Relaxed structures: Sc6CoTe2

A uniaxial stress strained Sc6CoTe2 along [0001]. Positive strain is tensile. Indices refer to the conventional cell of the ordered crystal (P-62m). The atoms and the rest of the lattice relaxed, so that the only stress is the imposed one.

Sc6CoTe2 (P-62m), -0.5% uniaxial strain along [0001], relaxed in PBEsol (VASP):
{"group": "P-62m", "cell": {"a": 7.662, "c": 3.678}, "sites": [["Co", "1a", 0, 0, 0], ["Sc", "3f", 0, 0.6105, 0], ["Sc", "3g", 0, 0.2356, 0.5], ["Te", "2d", "1/3", "2/3", 0.5]]}

Sc6CoTe2 (P-62m), -1% uniaxial strain along [0001], relaxed in PBEsol (VASP):
{"group": "P-62m", "cell": {"a": 7.672, "c": 3.659}, "sites": [["Co", "1a", 0, 0, 0], ["Sc", "3f", 0, 0.6103, 0], ["Sc", "3g", 0, 0.2358, 0.5], ["Te", "2d", "1/3", "2/3", 0.5]]}

Sc6CoTe2 (P-62m), -1.5% uniaxial strain along [0001], relaxed in PBEsol (VASP):
{"group": "P-62m", "cell": {"a": 7.682, "c": 3.641}, "sites": [["Co", "1a", 0, 0, 0], ["Sc", "3f", 0, 0.6101, 0], ["Sc", "3g", 0, 0.2361, 0.5], ["Te", "2d", "1/3", "2/3", 0.5]]}

Sc6CoTe2 (P-62m), -1.5% uniaxial strain along [0001], other dimensions held, relaxed in PBEsol (VASP):
{"group": "P-62m", "cell": {"a": 7.652, "c": 3.641}, "sites": [["Co", "1a", 0, 0, 0], ["Sc", "3f", 0, 0.6101, 0], ["Sc", "3g", 0, 0.2363, 0.5], ["Te", "2d", "1/3", "2/3", 0.5]]}
